CaLaBiZrO6 (R3)

This crystal was modelled from SrBi2ZrO6 (R3) by replacing 50% of the Bi by La in an ordered pattern, then replacing Sr by Ca.

Method
Structure relaxed by HSE06 in the program VASP. Relaxed separately: r2SCAN (VASP) and the machine-learned potential SevenNet-0.

Computing times, on virtual CPUs of a shared Intel Xeon server
Method | k-points | One run
HSE06 (VASP) | 2×2×2 | 6.4 min on 2 CPUs
r2SCAN (VASP) | 5×5×5 | 6 min on 1 CPU
r2SCANh (VASP) | 3×3×3 | 4.3 min on 8 CPUs
HSE06+BSE (VASP) | 5×5×5 | 15 min on 16 CPUs
SevenNet-0 | n/a | under 1 s on 1 CPU
One run is the wall time to compute the 10-atom cell from scratch, at fixed geometry with those k-points, plus any analysis of its bands, orbitals and charges, which differs between methods. Semilocal runs correct the energies, forces and stresses of HSE06 (VASP) for a coarse k-mesh, and a single run's time leaves them out. The time of a method with +BSE in its name includes its semilocal bands and screening, but not the run whose gap it borrows.

Spin-orbit coupling is left out of the properties listed below, though the crystal holds Bi. Optical values are for the mean permittivity over polarisations, from direct transitions, broadened by 0.1 eV or more, and lack excitons, local fields and phonons. They have a k-mesh of their own (8×8×8), which can leave them a few per cent off. For HSE06 they come from its own bands, often on a coarser mesh. The onset of absorption is not the band gap. In tests on known crystals, it was typically 23% too low in PBEsol and 8% too low in r2SCAN, but 9% too high with the hybrid HSE06. In tests on transparent crystals, the index at 589 nm was typically 11% too high in PBEsol and 6% too high in r2SCAN, and 3 or 4% off with the hybrid HSE06. The HSE06 k-mesh is coarse, which can put its gap about 0.1 eV off.

Structure
Trigonal, R3 (No. 146, hexagonal axes), with a = 5.940 Å, c = 14.826 Å
O 9b (0.0712, 0.3299, 0.1142), 9b (0.0583, 0.6480, 0.2795)
Ca 3a (0, 0, 0.0081)
Zr 3a (0, 0, 0.5064)
La 3a (0, 0, 0.2328)
Bi 3a (0, 0, 0.7196)

Ca has 6 O at 2.32 to 2.38 Å; La has 6 O at 2.39 to 2.51 Å; Zr has 6 O at 2.02 to 2.23 Å.

Properties
Band gap (eV): HSE06 gives 4.65, r2SCAN gives 3.79
Formation energy (eV/atom): HSE06 gives −2.910, r2SCAN gives −3.069, SevenNet-0 gives −2.820
Volume per atom (Å³): HSE06 gives 15.10, r2SCAN gives 15.09, SevenNet-0 gives 15.51
Onset of strong absorption (10 per μm), in eV: HSE06 gives 5.19, r2SCAN gives 4.35
Reflectance at 589 nm (%): HSE06 gives 12.0, r2SCAN gives 14.6
Refractive index at 589 nm: HSE06 gives 2.06, r2SCAN gives 2.24

In HSE06 the gap is indirect; the valence edge is mainly O p; the conduction edge is mainly Bi p and Zr d. Excitons were added by the Bethe-Salpeter equation (HSE06+BSE, in VASP), on PBEsol bands moved rigidly to the gap of HSE06. The equation's k-mesh and limited bands can put its refractive index 5% off, or 10% near the absorption edge. HSE06's gap is often 1 to 3 eV too narrow in a wide-gap crystal, and about 1 eV in a thin film, which puts the excitons too low by as much, and an index up to 15% too high. In HSE06+BSE, the mean refractive index at 589 nm is 2.29.

Stability
At 0 K, SevenNet-0 finds no imaginary vibration in a supercell of 80 atoms.